Relaxed structures: Ti4Ru5Si

Films of Ti4Ru5Si were cut with (110) or (101) faces. Each has the bulk's composition, and bare surfaces. Indices refer to the conventional cell of the ordered crystal (P4/mmm). The in-plane lattice was held at the bulk's, and all atoms relaxed.

The (110) surface of Ti4Ru5Si (P4/mmm), 8.6 Å film, relaxed in r2SCAN:
40
Lattice="15.1189 0 0 0 4.3006 0 0 0 19.4142" pbc="T T F"
Ti 4.74 2.15 6.439
Si 7.559 2.15 6.418
Ti 10.379 2.15 6.439
Ti 1.578 2.15 6.463
Ti 13.541 2.15 6.463
Ru 0 0 6.585
Ru 3.097 0 6.575
Ru 12.022 0 6.575
Ru 6.211 0 6.683
Ru 8.907 0 6.683
Ti 1.547 0 8.592
Ti 4.621 0 8.599
Ti 10.497 0 8.599
Ti 13.572 0 8.592
Ru 0 2.15 8.626
Ru 3.071 2.15 8.615
Ru 12.048 2.15 8.615
Si 7.559 0 8.701
Ru 6.14 2.15 8.661
Ru 8.979 2.15 8.661
Si 7.559 2.15 10.713
Ru 0 0 10.789
Ru 3.071 0 10.799
Ru 6.14 0 10.753
Ru 8.979 0 10.753
Ru 12.048 0 10.799
Ti 1.547 2.15 10.822
Ti 4.621 2.15 10.815
Ti 10.497 2.15 10.815
Ti 13.572 2.15 10.822
Ru 6.211 2.15 12.731
Ru 8.907 2.15 12.731
Ru 0 2.15 12.829
Ru 3.097 2.15 12.839
Ru 12.022 2.15 12.839
Ti 1.578 0 12.951
Ti 4.74 0 12.976
Si 7.559 0 12.996
Ti 10.379 0 12.976
Ti 13.541 0 12.951

The (110) surface of Ti4Ru5Si (P4/mmm), 8.6 Å film, relaxed in PBEsol:
40
Lattice="15.0382 0 0 0 4.2761 0 0 0 19.4142" pbc="T T F"
Ti 4.699 2.138 6.45
Si 7.519 2.138 6.431
Ti 10.339 2.138 6.45
Ti 1.566 2.138 6.478
Ti 13.473 2.138 6.478
Ru 0 0 6.605
Ru 3.076 0 6.598
Ru 11.962 0 6.598
Ru 6.171 0 6.691
Ru 8.868 0 6.691
Ti 1.537 0 8.6
Ti 4.589 0 8.606
Ti 10.449 0 8.606
Ti 13.501 0 8.6
Ru 0 2.138 8.633
Ru 3.052 2.138 8.622
Ru 11.986 2.138 8.622
Si 7.519 0 8.702
Ru 6.103 2.138 8.662
Ru 8.935 2.138 8.662
Si 7.519 2.138 10.712
Ru 0 0 10.781
Ru 3.052 0 10.793
Ru 6.103 0 10.752
Ru 8.935 0 10.752
Ru 11.986 0 10.793
Ti 1.537 2.138 10.814
Ti 4.589 2.138 10.809
Ti 10.449 2.138 10.809
Ti 13.501 2.138 10.814
Ru 6.171 2.138 12.724
Ru 8.868 2.138 12.724
Ru 0 2.138 12.809
Ru 3.076 2.138 12.817
Ru 11.962 2.138 12.817
Ti 1.566 0 12.936
Ti 13.473 0 12.936
Ti 4.699 0 12.964
Si 7.519 0 12.983
Ti 10.339 0 12.964

The (101) surface of Ti4Ru5Si (P4/mmm), 11.9 Å film, relaxed in r2SCAN:
40
Lattice="15.4217 0 0 0 3.041 0 0 0 24.3069" pbc="T T F"
Ti 1.311 0 6.523
Ru 8.916 1.521 6.761
Ti 4.509 0 7.179
Ru 12.13 1.521 7.25
Ru 15.218 1.521 7.622
Si 7.426 0 7.816
Ti 10.289 0 8.178
Ru 2.734 1.521 8.163
Ti 13.286 0 8.773
Ru 5.682 1.521 8.834
Ti 0.851 0 9.454
Ru 8.421 1.521 9.574
Ti 3.885 0 10.081
Ru 11.492 1.521 10.096
Si 6.814 0 10.723
Ru 14.515 1.521 10.657
Ti 9.729 0 11.243
Ru 2.108 1.521 11.224
Ti 12.73 0 11.834
Ru 5.135 1.521 11.814
Ti 0.294 0 12.473
Ru 7.89 1.521 12.493
Ti 3.295 0 13.064
Ru 10.916 1.521 13.083
Si 6.21 0 13.584
Ru 13.931 1.521 13.649
Ti 9.14 0 14.226
Ru 1.533 1.521 14.211
Ru 4.604 1.521 14.732
Ti 12.174 0 14.853
Ti 15.161 0 15.533
Ru 7.342 1.521 15.473
Ti 2.736 0 16.129
Ru 10.291 1.521 16.144
Si 5.599 0 16.491
Ru 13.228 1.521 16.685
Ti 8.516 0 17.128
Ru 0.895 1.521 17.057
Ru 4.109 1.521 17.545
Ti 11.714 0 17.784

The (101) surface of Ti4Ru5Si (P4/mmm), 11.9 Å film, relaxed in PBEsol:
40
Lattice="15.3392 0 0 0 3.0237 0 0 0 24.3069" pbc="T T F"
Ti 1.303 0 6.568
Ru 8.899 1.512 6.781
Ti 4.475 0 7.209
Ru 12.073 1.512 7.28
Ru 15.119 1.512 7.649
Si 7.383 0 7.807
Ti 10.246 0 8.203
Ru 2.706 1.512 8.195
Ti 13.223 0 8.811
Ru 5.651 1.512 8.855
Ti 0.852 0 9.477
Ru 8.38 1.512 9.576
Ti 3.854 0 10.097
Ru 11.436 1.512 10.104
Si 6.775 0 10.724
Ru 14.436 1.512 10.665
Ti 9.682 0 11.242
Ru 2.093 1.512 11.237
Ti 12.663 0 11.84
Ru 5.102 1.512 11.822
Ti 0.292 0 12.467
Ru 7.853 1.512 12.485
Ti 3.273 0 13.065
Ru 10.862 1.512 13.07
Si 6.18 0 13.583
Ru 13.858 1.512 13.642
Ti 9.101 0 14.21
Ru 1.519 1.512 14.203
Ru 4.575 1.512 14.731
Ti 12.103 0 14.83
Ti 15.072 0 15.496
Ru 7.305 1.512 15.452
Ti 2.709 0 16.104
Ru 10.249 1.512 16.112
Si 5.573 0 16.5
Ru 13.176 1.512 16.658
Ru 0.883 1.512 17.027
Ti 8.48 0 17.098
Ru 4.056 1.512 17.526
Ti 11.653 0 17.739
